Relaxed structures: C4N5S3

In C4N5S3, every S atom was replaced by Se or Te. Each began in the structure of C4N5S3, and the atoms and the lattice relaxed within its symmetry.

C4N5Se3 (P-1), relaxed in rVV10:
{"group": "P-1", "cell": {"a": 4.293, "b": 8.567, "c": 10.164, "alpha": 70.82, "beta": 89.8, "gamma": 84.55}, "sites": [["C", "2i", 0.2103, 0.7894, 0.6691], ["C", "2i", 0.3264, 0.67, 0.8001], ["C", "2i", 0.4065, 0.1348, 0.1538], ["C", "2i", 0.4696, 0.9877, 0.7136], ["N", "2i", 0.0426, 0.5031, 0.3191], ["N", "2i", 0.2198, 0.0815, 0.0763], ["N", "2i", 0.2778, 0.946, 0.6263], ["N", "2i", 0.448, 0.8582, 0.3167], ["N", "2i", 0.4845, 0.2948, 0.1127], ["Se", "2i", 0.0446, 0.2936, 0.4417], ["Se", "2i", 0.1846, 0.4547, 0.8419], ["Se", "2i", 0.1985, 0.859, 0.1713]]}

C4N5Te3 (P-1), relaxed in rVV10:
{"group": "P-1", "cell": {"a": 4.385, "b": 9.093, "c": 10.309, "alpha": 103.0, "beta": 93.49, "gamma": 97.6}, "sites": [["C", "2i", 0.2448, 0.1849, 0.6618], ["C", "2i", 0.3624, 0.8906, 0.1556], ["C", "2i", 0.3693, 0.2886, 0.7862], ["C", "2i", 0.4938, 0.0015, 0.2826], ["N", "2i", 0.0022, 0.5202, 0.3472], ["N", "2i", 0.1743, 0.9371, 0.0727], ["N", "2i", 0.3076, 0.0421, 0.6296], ["N", "2i", 0.4214, 0.1413, 0.3063], ["N", "2i", 0.4394, 0.7474, 0.1245], ["Te", "2i", 0.0231, 0.7247, 0.4734], ["Te", "2i", 0.1381, 0.1625, 0.1455], ["Te", "2i", 0.2358, 0.5088, 0.8302]]}

C4N5Se3 (P-1), held on the lattice of C4N5S3, relaxed in r2SCAN+D3(BJ):
{"group": "P-1", "cell": {"a": 4.152, "b": 8.405, "c": 9.917, "alpha": 69.97, "beta": 88.65, "gamma": 86.47}, "sites": [["C", "2i", 0.1967, 0.7887, 0.6684], ["C", "2i", 0.3139, 0.6663, 0.8004], ["C", "2i", 0.4103, 0.1353, 0.1539], ["C", "2i", 0.4645, 0.9904, 0.7131], ["N", "2i", 0.0596, 0.5086, 0.317], ["N", "2i", 0.2188, 0.0798, 0.0769], ["N", "2i", 0.2675, 0.9492, 0.6253], ["N", "2i", 0.4481, 0.8524, 0.3154], ["N", "2i", 0.4913, 0.2984, 0.1121], ["Se", "2i", 0.0601, 0.2976, 0.4405], ["Se", "2i", 0.1688, 0.4489, 0.8427], ["Se", "2i", 0.1979, 0.8561, 0.1704]]}

C4N5Se3 (P-1), held on the lattice of C4N5S3, relaxed in rVV10:
{"group": "P-1", "cell": {"a": 4.168, "b": 8.403, "c": 9.929, "alpha": 69.64, "beta": 88.89, "gamma": 85.93}, "sites": [["C", "2i", 0.201, 0.79, 0.6668], ["C", "2i", 0.3197, 0.6664, 0.7998], ["C", "2i", 0.4051, 0.1342, 0.1537], ["C", "2i", 0.4679, 0.9932, 0.712], ["N", "2i", 0.0533, 0.5111, 0.3192], ["N", "2i", 0.2137, 0.0804, 0.0749], ["N", "2i", 0.2699, 0.9521, 0.6234], ["N", "2i", 0.4473, 0.848, 0.3181], ["N", "2i", 0.4857, 0.2987, 0.1115], ["Se", "2i", 0.0564, 0.2957, 0.4458], ["Se", "2i", 0.1774, 0.4453, 0.8454], ["Se", "2i", 0.1941, 0.8511, 0.1695]]}
